Relaxed structures: TaWSe3Te

One point defect at a time was put into TaWSe3Te: Te vacancy; Te-on-Ta antisite; H interstitial. The perfect cell has 24 atoms. Its lattice was held, and the atoms relaxed.

TaWSe3Te (P3m1), relaxed in rVV10:
{"group": "P3m1", "cell": {"a": 3.486, "c": 13.321}, "sites": [["Se", "1a", 0, 0, 0.1272], ["Se", "1a", 0, 0, 0.3817], ["Se", "1c", "2/3", "1/3", 0.6167], ["Ta", "1c", "2/3", "1/3", 0.2546], ["Te", "1c", "2/3", "1/3", 0.8808], ["W", "1a", 0, 0, 0.739]]}

A neutral Te vacancy in TaWSe3Te (P3m1), 24-atom cell, relaxed in rVV10:
{"group": "P3m1", "cell": {"a": 6.971, "c": 13.321}, "sites": [["Se", "1a", 0, 0, 0.6066], ["Se", "1c", "2/3", "1/3", 0.126], ["Se", "1c", "2/3", "1/3", 0.3804], ["Se", "3d", 0.0091, 0.5045, 0.622], ["Se", "3d", 0.1666, 0.3331, 0.1255], ["Se", "3d", 0.1667, 0.3333, 0.3802], ["Ta", "1a", 0, 0, 0.253], ["Ta", "3d", 0.0005, 0.5003, 0.2532], ["Te", "3d", 0.5006, 0.0013, 0.8809], ["W", "1c", "2/3", "1/3", 0.7392], ["W", "3d", 0.1513, 0.3026, 0.7411]]}

A neutral Te-on-Ta antisite in TaWSe3Te (P3m1), 24-atom cell, relaxed in rVV10:
24
Lattice="6.9714 0 0 -3.4857 6.0374 0 0 0 13.321" pbc="T T T"
Se 1.805 0.871 1.576
Se -0.098 4.167 1.576
Se 5.092 0.941 1.675
Se 3.454 4.02 1.752
Ta 3.432 1.916 3.406
Te 0.436 2.278 3.44
Ta -1.709 5.064 3.404
Ta 1.621 5.053 3.406
Se 5.082 0.935 5.138
Se 3.46 4.023 5.051
Se 1.827 0.866 5.251
Se -0.091 4.188 5.251
Se -0.024 2.012 8.225
Se 3.468 2.016 8.225
Se -1.77 5.029 8.236
Se 1.725 5.034 8.225
W 1.723 1.013 9.853
W 5.206 1.007 9.856
W -0.016 4.024 9.853
W 3.455 4.021 9.856
Te -0.021 2.014 11.744
Te 3.466 2.014 11.747
Te -1.768 5.03 11.731
Te 1.723 5.033 11.747

A neutral H interstitial in TaWSe3Te (P3m1), 24-atom cell, relaxed in rVV10:
{"group": "P3m1", "cell": {"a": 6.971, "c": 13.321}, "sites": [["H", "1a", 0, 0, 0.252], ["Se", "1b", "1/3", "2/3", 0.1276], ["Se", "1b", "1/3", "2/3", 0.3763], ["Se", "1c", "2/3", "1/3", 0.6147], ["Se", "3d", 0.1667, 0.3334, 0.6143], ["Se", "3d", 0.3391, 0.1696, 0.1222], ["Se", "3d", 0.3392, 0.1696, 0.3816], ["Ta", "1c", "2/3", "1/3", 0.2521], ["Ta", "3d", 0.1617, 0.3234, 0.2521], ["Te", "1c", "2/3", "1/3", 0.8782], ["Te", "3d", 0.1668, 0.3336, 0.8785], ["W", "1b", "1/3", "2/3", 0.7365], ["W", "3d", 0.3331, 0.1665, 0.7367]]}
